Trigonal Y2H2Cl3I from first principles

Y2H2Cl3I was modelled from La2H2Cl3I (P3m1) by replacing La by Y.

The geometry is from rVV10 (our DFT code, 420 eV cutoff) under symmetry constraints. Single-point runs followed with the hybrid HSE06+D3(BJ) (VASP) and the hybrid SCAN0 (VASP). Values from r2SCAN+D3(BJ) (VASP) follow a separate relaxation.

Computing times, on virtual CPUs of a shared AMD EPYC server
Method | k-points | One run
rVV10 (our DFT code) | 7×7×2 | 27 s on 1 CPU
r2SCAN+D3(BJ) (VASP) | 7×7×2 | not given
HSE06+D3(BJ) (VASP) | 4×4×1 | not given
SCAN0 (VASP) | 4×4×1 | not given
HSE06+D3(BJ) (our DFT code) | 5×5×2 | 88 s on 2 CPUs
One run is the wall time to compute the 8-atom cell from scratch, at fixed geometry with those k-points, plus any analysis of its bands, orbitals and charges, which differs between methods. Semilocal runs correct the energies, forces and stresses of HSE06+D3(BJ) (our DFT code) for a coarse k-mesh, and a single run's time leaves them out.

Spin-orbit coupling is left out of the properties listed below, though the crystal holds I. The formation energy's elemental references include the I2 molecule. SCAN0 is a global hybrid on the meta-GGA SCAN. SCAN0 typically makes a semiconductor's gap 0.7 eV too wide. The geometry comes from the rVV10 functional, which tends to make lattice constants too large, by up to about 3%.

Trigonal, P3m1 (No. 156), with a = 3.832 Å, c = 13.482 Å
H 1b (1/3, 2/3, 0.4794), 1c (2/3, 1/3, 0.0055)
Cl 1b (1/3, 2/3, 0.1380), 1c (2/3, 1/3, 0.3498), 1c (2/3, 1/3, 0.6090)
I 1b (1/3, 2/3, 0.8458)
Y 1a (0, 0, 0.0100), 1a (0, 0, 0.4790)

Property | Method and value
Band gap (eV) | rVV10 gives 2.71, HSE06+D3(BJ) gives 3.90, r2SCAN+D3(BJ) gives 3.40, SCAN0 gives 4.87
Formation energy (eV/atom) | rVV10 gives −1.833, r2SCAN+D3(BJ) gives −1.965
Volume per atom (Å³) | rVV10 gives 21.43, r2SCAN+D3(BJ) gives 21.19
Bulk modulus (GPa) | r2SCAN+D3(BJ) gives 30
Harmonic-mean electron mass (m_e) | r2SCAN+D3(BJ) gives 1.238
Harmonic-mean hole mass (m_e) | r2SCAN+D3(BJ) gives 1.05

In rVV10 the gap is direct; the valence edge is mainly I p; the conduction edge is mainly Y d. TM in the program VASP has no result, as it failed a test of convergence.

At 0 K, rVV10 finds no imaginary vibration at the zone centre.